Relaxed structures: BN

In BN, one N atom in 36 was replaced by F, Cl or As. All runs used one cell of 72 atoms, in which the atoms and the lattice relaxed.

BN (P63mc), relaxed in SG4 (VASP):
{"group": "P6_3mc", "cell": {"a": 2.536, "c": 4.194}, "sites": [["B", "2b", "1/3", "2/3", 0], ["N", "2b", "1/3", "2/3", 0.3744]]}

BN (P63mc), relaxed in r2SCAN+D4 (our DFT code):
{"group": "P6_3mc", "cell": {"a": 2.539, "c": 4.2}, "sites": [["B", "2b", "1/3", "2/3", 0.0001], ["N", "2b", "1/3", "2/3", 0.6255]]}

F substituting for N in BN (P63mc), 1 in 36, relaxed in r2SCAN (our DFT code):
{"group": "P3m1", "cell": {"a": 7.637, "c": 8.523}, "sites": [["B", "1a", 0, 0, 0.5013], ["B", "1a", 0, 0, 0.9614], ["B", "1b", "1/3", "2/3", 0.0014], ["B", "1b", "1/3", "2/3", 0.5011], ["B", "1c", "2/3", "1/3", 0.0023], ["B", "1c", "2/3", "1/3", 0.5007], ["B", "3d", 0.1108, 0.5554, 0.7513], ["B", "3d", 0.1111, 0.5555, 0.2511], ["B", "3d", 0.1133, 0.2267, 0.7455], ["B", "3d", 0.1179, 0.2357, 0.2663], ["B", "3d", 0.4431, 0.2216, 0.2514], ["B", "3d", 0.445, 0.2225, 0.7512], ["B", "6e", 0.0005, 0.3323, 0], ["B", "6e", 0.3354, 0.0004, 0.5027], ["F", "1a", 0, 0, 0.1188], ["N", "1a", 0, 0, 0.6859], ["N", "1b", "1/3", "2/3", 0.1884], ["N", "1b", "1/3", "2/3", 0.6888], ["N", "1c", "2/3", "1/3", 0.1888], ["N", "1c", "2/3", "1/3", 0.689], ["N", "3d", 0.1108, 0.5554, 0.9391], ["N", "3d", 0.111, 0.5555, 0.4385], ["N", "3d", 0.1131, 0.2262, 0.4443], ["N", "3d", 0.1135, 0.2269, 0.9271], ["N", "3d", 0.4442, 0.2221, 0.939], ["N", "3d", 0.4444, 0.2222, 0.4387], ["N", "6e", 0.0007, 0.3312, 0.1897], ["N", "6e", 0.3355, 0.0008, 0.6876]]}

F substituting for N in BN (P63mc), 1 in 36, relaxed in PBEsol (our DFT code):
{"group": "P3m1", "cell": {"a": 7.632, "c": 8.502}, "sites": [["B", "1a", 0, 0, 0.5006], ["B", "1a", 0, 0, 0.9634], ["B", "1b", "1/3", "2/3", 0.0013], ["B", "1b", "1/3", "2/3", 0.5011], ["B", "1c", "2/3", "1/3", 0.0023], ["B", "1c", "2/3", "1/3", 0.5008], ["B", "3d", 0.1109, 0.5554, 0.7514], ["B", "3d", 0.111, 0.5555, 0.2511], ["B", "3d", 0.1131, 0.2263, 0.7457], ["B", "3d", 0.1196, 0.2392, 0.2653], ["B", "3d", 0.4433, 0.2216, 0.2514], ["B", "3d", 0.445, 0.2225, 0.7513], ["B", "6e", 0.0004, 0.3325, 0.0002], ["B", "6e", 0.3353, 0.0005, 0.5026], ["F", "1a", 0, 0, 0.1241], ["N", "1a", 0, 0, 0.686], ["N", "1b", "1/3", "2/3", 0.188], ["N", "1b", "1/3", "2/3", 0.6886], ["N", "1c", "2/3", "1/3", 0.1888], ["N", "1c", "2/3", "1/3", 0.6887], ["N", "3d", 0.1108, 0.5554, 0.9388], ["N", "3d", 0.111, 0.5555, 0.4383], ["N", "3d", 0.113, 0.226, 0.4435], ["N", "3d", 0.1133, 0.2267, 0.9281], ["N", "3d", 0.4443, 0.2221, 0.9389], ["N", "3d", 0.4444, 0.2222, 0.4385], ["N", "6e", 0.0005, 0.3317, 0.1893], ["N", "6e", 0.3354, 0.0009, 0.6876]]}

F substituting for N in BN (P63mc), 1 in 36, relaxed in r2SCAN+D4 (our DFT code):
{"group": "P3m1", "cell": {"a": 7.622, "c": 8.507}, "sites": [["B", "1a", 0, 0, 0.5014], ["B", "1a", 0, 0, 0.9613], ["B", "1b", "1/3", "2/3", 0.0014], ["B", "1b", "1/3", "2/3", 0.5011], ["B", "1c", "2/3", "1/3", 0.0023], ["B", "1c", "2/3", "1/3", 0.5007], ["B", "3d", 0.1108, 0.5554, 0.7514], ["B", "3d", 0.1111, 0.5555, 0.2512], ["B", "3d", 0.1134, 0.2267, 0.7454], ["B", "3d", 0.1177, 0.2354, 0.2663], ["B", "3d", 0.4431, 0.2216, 0.2514], ["B", "3d", 0.445, 0.2225, 0.7513], ["B", "6e", 0.0004, 0.3323, 0], ["B", "6e", 0.3354, 0.0004, 0.5027], ["F", "1a", 0, 0, 0.1189], ["N", "1a", 0, 0, 0.6859], ["N", "1b", "1/3", "2/3", 0.1884], ["N", "1b", "1/3", "2/3", 0.6888], ["N", "1c", "2/3", "1/3", 0.1888], ["N", "1c", "2/3", "1/3", 0.6889], ["N", "3d", 0.1108, 0.5554, 0.9391], ["N", "3d", 0.111, 0.5555, 0.4385], ["N", "3d", 0.1131, 0.2262, 0.4443], ["N", "3d", 0.1135, 0.227, 0.9271], ["N", "3d", 0.4442, 0.2221, 0.939], ["N", "3d", 0.4444, 0.2222, 0.4387], ["N", "6e", 0.0006, 0.3311, 0.1897], ["N", "6e", 0.3355, 0.0009, 0.6876]]}

Cl substituting for N in BN (P63mc), 1 in 36, spin-polarized, relaxed in r2SCAN (our DFT code):
{"group": "P3m1", "cell": {"a": 7.685, "c": 8.495}, "sites": [["B", "1a", 0, 0, 0.4993], ["B", "1a", 0, 0, 0.9718], ["B", "1b", "1/3", "2/3", 0.5012], ["B", "1b", "1/3", "2/3", 0.9999], ["B", "1c", "2/3", "1/3", 0.0007], ["B", "1c", "2/3", "1/3", 0.5003], ["B", "3d", 0.1111, 0.5555, 0.7507], ["B", "3d", 0.1116, 0.5558, 0.2508], ["B", "3d", 0.1129, 0.2259, 0.7459], ["B", "3d", 0.1302, 0.2605, 0.264], ["B", "3d", 0.4442, 0.2221, 0.2511], ["B", "3d", 0.445, 0.2225, 0.7507], ["B", "6e", 0, 0.3327, 0.9993], ["B", "6e", 0.3355, 0.0004, 0.5025], ["Cl", "1a", 0, 0, 0.1702], ["N", "1a", 0, 0, 0.6841], ["N", "1b", "1/3", "2/3", 0.187], ["N", "1b", "1/3", "2/3", 0.6878], ["N", "1c", "2/3", "1/3", 0.188], ["N", "1c", "2/3", "1/3", 0.6877], ["N", "3d", 0.1109, 0.5555, 0.4384], ["N", "3d", 0.111, 0.5555, 0.9371], ["N", "3d", 0.1135, 0.2269, 0.9286], ["N", "3d", 0.1137, 0.2273, 0.4409], ["N", "3d", 0.4444, 0.2222, 0.4378], ["N", "3d", 0.4446, 0.2223, 0.9378], ["N", "6e", 0.0011, 0.3374, 0.188], ["N", "6e", 0.335, 0.0008, 0.6869]]}

Cl substituting for N in BN (P63mc), 1 in 36, spin-polarized, relaxed in PBEsol (our DFT code) (doubtful):
{"group": "P3m1", "cell": {"a": 7.672, "c": 8.481}, "sites": [["B", "1a", 0, 0, 0.4995], ["B", "1a", 0, 0, 0.9709], ["B", "1b", "1/3", "2/3", 0.5017], ["B", "1b", "1/3", "2/3", 0], ["B", "1c", "2/3", "1/3", 0.0006], ["B", "1c", "2/3", "1/3", 0.5004], ["B", "3d", 0.1111, 0.5556, 0.7508], ["B", "3d", 0.1128, 0.2256, 0.746], ["B", "3d", 0.1132, 0.5566, 0.252], ["B", "3d", 0.1324, 0.2648, 0.2639], ["B", "3d", 0.4445, 0.2222, 0.251], ["B", "3d", 0.4451, 0.2225, 0.7508], ["B", "6e", 0.3332, 0.0005, 0.9996], ["B", "6e", 0.3355, 0.0007, 0.5027], ["Cl", "1a", 0, 0, 0.1743], ["N", "1a", 0, 0, 0.684], ["N", "1b", "1/3", "2/3", 0.1865], ["N", "1b", "1/3", "2/3", 0.6877], ["N", "1c", "2/3", "1/3", 0.1876], ["N", "1c", "2/3", "1/3", 0.6873], ["N", "3d", 0.111, 0.5555, 0.4381], ["N", "3d", 0.1111, 0.5555, 0.9368], ["N", "3d", 0.1131, 0.2261, 0.9296], ["N", "3d", 0.1137, 0.2273, 0.4402], ["N", "3d", 0.4444, 0.2222, 0.4374], ["N", "3d", 0.4449, 0.2224, 0.9374], ["N", "6e", 0.0003, 0.3367, 0.187], ["N", "6e", 0.3348, 0.0008, 0.6868]]}

Cl substituting for N in BN (P63mc), 1 in 36, spin-polarized, relaxed in r2SCAN+D4 (our DFT code):
{"group": "P3m1", "cell": {"a": 7.67, "c": 8.479}, "sites": [["B", "1a", 0, 0, 0.4994], ["B", "1a", 0, 0, 0.9718], ["B", "1b", "1/3", "2/3", 0.5013], ["B", "1b", "1/3", "2/3", 0.9999], ["B", "1c", "2/3", "1/3", 0.0007], ["B", "1c", "2/3", "1/3", 0.5004], ["B", "3d", 0.1111, 0.5555, 0.7507], ["B", "3d", 0.1116, 0.5558, 0.2508], ["B", "3d", 0.1129, 0.2259, 0.7459], ["B", "3d", 0.13, 0.2599, 0.2639], ["B", "3d", 0.4442, 0.2221, 0.2511], ["B", "3d", 0.445, 0.2225, 0.7507], ["B", "6e", 0, 0.3327, 0.9993], ["B", "6e", 0.3356, 0.0005, 0.5025], ["Cl", "1a", 0, 0, 0.1703], ["N", "1a", 0, 0, 0.6841], ["N", "1b", "1/3", "2/3", 0.187], ["N", "1b", "1/3", "2/3", 0.6878], ["N", "1c", "2/3", "1/3", 0.1879], ["N", "1c", "2/3", "1/3", 0.6877], ["N", "3d", 0.1109, 0.5555, 0.4384], ["N", "3d", 0.111, 0.5555, 0.9371], ["N", "3d", 0.1135, 0.227, 0.9286], ["N", "3d", 0.1136, 0.2272, 0.441], ["N", "3d", 0.4444, 0.2222, 0.4378], ["N", "3d", 0.4446, 0.2223, 0.9378], ["N", "6e", 0.0011, 0.3374, 0.188], ["N", "6e", 0.335, 0.0008, 0.6869]]}

As substituting for N in BN (P63mc), 1 in 36, relaxed in r2SCAN (our DFT code):
{"group": "P3m1", "cell": {"a": 7.713, "c": 8.508}, "sites": [["As", "1a", 0, 0, 0.186], ["B", "1a", 0, 0, 0.5008], ["B", "1a", 0, 0, 0.9701], ["B", "1b", "1/3", "2/3", 0.5001], ["B", "1b", "1/3", "2/3", 0.9999], ["B", "1c", "2/3", "1/3", 0.001], ["B", "1c", "2/3", "1/3", 0.5001], ["B", "3d", 0.1101, 0.555, 0.2492], ["B", "3d", 0.1111, 0.5555, 0.75], ["B", "3d", 0.1131, 0.2262, 0.7459], ["B", "3d", 0.1277, 0.2554, 0.2607], ["B", "3d", 0.445, 0.2225, 0.7505], ["B", "3d", 0.4452, 0.2226, 0.2509], ["B", "6e", 0.0002, 0.3355, 0.5023], ["B", "6e", 0.001, 0.3347, 0.9986], ["N", "1a", 0, 0, 0.685], ["N", "1b", "1/3", "2/3", 0.1869], ["N", "1b", "1/3", "2/3", 0.6873], ["N", "1c", "2/3", "1/3", 0.1882], ["N", "1c", "2/3", "1/3", 0.6881], ["N", "3d", 0.111, 0.5555, 0.438], ["N", "3d", 0.1113, 0.5557, 0.9365], ["N", "3d", 0.1135, 0.227, 0.9285], ["N", "3d", 0.1147, 0.2294, 0.4437], ["N", "3d", 0.4443, 0.2221, 0.4378], ["N", "3d", 0.4445, 0.2223, 0.9382], ["N", "6e", 0.0016, 0.3408, 0.1879], ["N", "6e", 0.3353, 0.0008, 0.6872]]}

As substituting for N in BN (P63mc), 1 in 36, relaxed in PBEsol (our DFT code):
{"group": "P3m1", "cell": {"a": 7.702, "c": 8.496}, "sites": [["As", "1a", 0, 0, 0.186], ["B", "1a", 0, 0, 0.5003], ["B", "1a", 0, 0, 0.9692], ["B", "1b", "1/3", "2/3", 0.5002], ["B", "1b", "1/3", "2/3", 0.9999], ["B", "1c", "2/3", "1/3", 0.001], ["B", "1c", "2/3", "1/3", 0.5002], ["B", "3d", 0.1103, 0.5551, 0.2494], ["B", "3d", 0.1111, 0.5555, 0.7501], ["B", "3d", 0.113, 0.2261, 0.7457], ["B", "3d", 0.1282, 0.2563, 0.261], ["B", "3d", 0.445, 0.2225, 0.7506], ["B", "3d", 0.445, 0.2225, 0.2508], ["B", "6e", 0.001, 0.3345, 0.9988], ["B", "6e", 0.3354, 0, 0.5023], ["N", "1a", 0, 0, 0.685], ["N", "1b", "1/3", "2/3", 0.1869], ["N", "1b", "1/3", "2/3", 0.6873], ["N", "1c", "2/3", "1/3", 0.1881], ["N", "1c", "2/3", "1/3", 0.688], ["N", "3d", 0.111, 0.5555, 0.4379], ["N", "3d", 0.1113, 0.5557, 0.9366], ["N", "3d", 0.1136, 0.2271, 0.9286], ["N", "3d", 0.1146, 0.2293, 0.4437], ["N", "3d", 0.4443, 0.2221, 0.4378], ["N", "3d", 0.4445, 0.2222, 0.9382], ["N", "6e", 0.0014, 0.3406, 0.1878], ["N", "6e", 0.3354, 0.0009, 0.6872]]}

As substituting for N in BN (P63mc), 1 in 36, relaxed in SG4 (VASP):
{"group": "P3m1", "cell": {"a": 7.686, "c": 8.479}, "sites": [["As", "1a", 0, 0, 0.1859], ["B", "1a", 0, 0, 0.5002], ["B", "1a", 0, 0, 0.9684], ["B", "1b", "1/3", "2/3", 0.5002], ["B", "1b", "1/3", "2/3", 0.9999], ["B", "1c", "2/3", "1/3", 0.001], ["B", "1c", "2/3", "1/3", 0.5002], ["B", "3d", 0.1103, 0.5552, 0.2494], ["B", "3d", 0.1111, 0.5555, 0.7501], ["B", "3d", 0.1131, 0.2262, 0.7456], ["B", "3d", 0.1286, 0.2572, 0.2614], ["B", "3d", 0.445, 0.2225, 0.7507], ["B", "3d", 0.445, 0.2225, 0.2507], ["B", "6e", 0.001, 0.3345, 0.9989], ["B", "6e", 0.3355, 0.0001, 0.5024], ["N", "1a", 0, 0, 0.685], ["N", "1b", "1/3", "2/3", 0.1869], ["N", "1b", "1/3", "2/3", 0.6873], ["N", "1c", "2/3", "1/3", 0.1881], ["N", "1c", "2/3", "1/3", 0.688], ["N", "3d", 0.111, 0.5555, 0.4378], ["N", "3d", 0.1113, 0.5557, 0.9366], ["N", "3d", 0.1136, 0.2273, 0.9284], ["N", "3d", 0.1147, 0.2293, 0.4439], ["N", "3d", 0.4442, 0.2221, 0.4377], ["N", "3d", 0.4445, 0.2222, 0.9382], ["N", "6e", 0.0013, 0.3407, 0.1877], ["N", "6e", 0.3355, 0.001, 0.6872]]}

As substituting for N in BN (P63mc), 1 in 36, relaxed in r2SCAN+D4 (our DFT code):
{"group": "P3m1", "cell": {"a": 7.698, "c": 8.492}, "sites": [["As", "1a", 0, 0, 0.1858], ["B", "1a", 0, 0, 0.501], ["B", "1a", 0, 0, 0.97], ["B", "1b", "1/3", "2/3", 0.5001], ["B", "1b", "1/3", "2/3", 0.9999], ["B", "1c", "2/3", "1/3", 0.001], ["B", "1c", "2/3", "1/3", 0.5001], ["B", "3d", 0.1101, 0.555, 0.2492], ["B", "3d", 0.1111, 0.5555, 0.75], ["B", "3d", 0.1131, 0.2262, 0.7459], ["B", "3d", 0.1276, 0.2553, 0.2607], ["B", "3d", 0.445, 0.2225, 0.7505], ["B", "3d", 0.4452, 0.2226, 0.2509], ["B", "6e", 0.0001, 0.3355, 0.5023], ["B", "6e", 0.0009, 0.3347, 0.9987], ["N", "1a", 0, 0, 0.6851], ["N", "1b", "1/3", "2/3", 0.1869], ["N", "1b", "1/3", "2/3", 0.6873], ["N", "1c", "2/3", "1/3", 0.1882], ["N", "1c", "2/3", "1/3", 0.688], ["N", "3d", 0.111, 0.5555, 0.438], ["N", "3d", 0.1113, 0.5557, 0.9365], ["N", "3d", 0.1135, 0.2271, 0.9285], ["N", "3d", 0.1147, 0.2294, 0.4437], ["N", "3d", 0.4443, 0.2221, 0.4378], ["N", "3d", 0.4445, 0.2223, 0.9382], ["N", "6e", 0.0015, 0.3407, 0.1879], ["N", "6e", 0.3354, 0.0009, 0.6872]]}
